Relaxed structures: AgCdSb

Films of AgCdSb with (110) faces were cut to different thicknesses. Each has the bulk's composition, and bare surfaces. Indices refer to the conventional cell of the ordered crystal (F-43m). The in-plane lattice was held at the bulk's, and all atoms relaxed.

The (110) surface of AgCdSb (F-43m), 4.6 Å film, relaxed in PBEsol (VASP):
6
Lattice="6.5516 0 0 0 4.6327 0 0 0 15.3163" pbc="T T F"
Sb 3.138 2.316 6.37
Ag 1.554 0 6.475
Cd 0.222 2.316 6.971
Cd 3.498 0 8.345
Ag 4.829 2.316 8.842
Sb 6.414 0 8.946

The (110) surface of AgCdSb (F-43m), 6.9 Å film, relaxed in PBEsol (VASP):
9
Lattice="6.5516 0 0 0 4.6327 0 0 0 17.6327" pbc="T T F"
Sb 3.25 2.316 6.306
Ag 1.741 0 6.563
Cd 0.159 2.316 6.815
Cd 3.248 0 8.816
Sb 6.378 0 8.816
Ag 4.64 2.316 8.816
Cd 0.159 2.316 10.818
Ag 1.741 0 11.07
Sb 3.25 2.316 11.327

The (110) surface of AgCdSb (F-43m), 9.3 Å film, relaxed in PBEsol (VASP):
12
Lattice="6.5516 0 0 0 4.6327 0 0 0 19.949" pbc="T T F"
Ag 1.694 0 6.501
Sb 3.349 2.316 6.515
Cd 6.507 2.316 6.597
Cd 3.324 0 8.709
Sb 6.472 0 8.697
Ag 4.86 2.316 9.013
Ag 1.584 0 10.936
Cd 0.049 2.316 11.24
Sb 3.196 2.316 11.252
Sb 0.073 0 13.434
Cd 3.231 0 13.352
Ag 4.97 2.316 13.448

The (110) surface of AgCdSb (F-43m), 11.6 Å film, relaxed in PBEsol (VASP):
15
Lattice="6.5516 0 0 0 4.6327 0 0 0 22.2654" pbc="T T F"
Sb 3.361 2.316 6.382
Ag 1.77 0 6.557
Cd 0.079 2.316 6.624
Cd 3.274 0 8.834
Sb 6.49 0 8.796
Ag 4.807 2.316 8.831
Ag 1.567 0 11.133
Sb 3.19 2.316 11.133
Cd 6.454 2.316 11.133
Cd 3.274 0 13.431
Ag 4.807 2.316 13.434
Sb 6.49 0 13.469
Cd 0.079 2.316 15.642
Ag 1.77 0 15.708
Sb 3.361 2.316 15.883
